Relaxed structures: WMo3S8

One point defect at a time was put into WMo3S8: S vacancy (site 4 of 4); Mo interstitial. The perfect cell has 24 atoms. Its lattice was held, and the atoms relaxed.

A neutral S vacancy (site 4 of 4) in WMo3S8 (Pmm2), 24-atom cell, relaxed in PBE+D3(BJ):
23
Lattice="-6.3018 0 0 3.1509 0 5.4579 0 12.103 0" pbc="T T T"
S -3.151 1.567 0.897
W -3.151 6.041 0.905
W 0 6.044 0.904
S -3.151 10.556 0.944
S 0 10.563 0.91
Mo -4.75 0.008 1.806
Mo -1.552 0.008 1.806
S -4.729 4.471 1.818
S -1.573 4.471 1.818
S -4.726 7.613 1.82
S -1.576 7.613 1.82
S -1.565 1.567 3.645
S 1.565 1.567 3.645
Mo -1.576 6.041 3.643
Mo 1.576 6.041 3.643
S -1.605 10.556 3.622
S 1.605 10.556 3.622
Mo 0 0.006 4.548
S 0 4.471 4.548
S -3.151 7.614 4.548
S 0 7.612 4.548
Mo -3.151 0.009 4.576
S -3.151 4.471 4.551

A neutral Mo interstitial in WMo3S8 (Pmm2), 24-atom cell, spin-polarized, relaxed in PBE+D3(BJ):
25
Lattice="-6.3018 0 0 3.1509 0 5.4579 0 12.103 0" pbc="T T T"
Mo -3.151 0.11 0.038
Mo -3.151 3.128 0.036
W -3.151 6.191 0.03
Mo 0 0.083 0.075
S -4.718 7.76 0.939
S -1.584 7.76 0.939
S -4.764 4.62 0.965
S -1.538 4.62 0.965
S -3.151 10.643 1.842
S -3.151 1.683 1.909
S 0 1.673 1.857
S 0 10.595 1.857
Mo -1.545 0.083 2.747
Mo 1.545 0.083 2.747
Mo -1.604 6.205 2.786
Mo 1.604 6.205 2.786
S 0 4.606 3.633
S -3.151 4.611 3.674
S -3.151 7.806 3.671
S 0 7.762 3.686
S -1.617 1.68 4.56
S 1.617 1.68 4.56
S -1.563 10.643 4.592
S 1.563 10.643 4.592
W -3.151 6.209 5.453
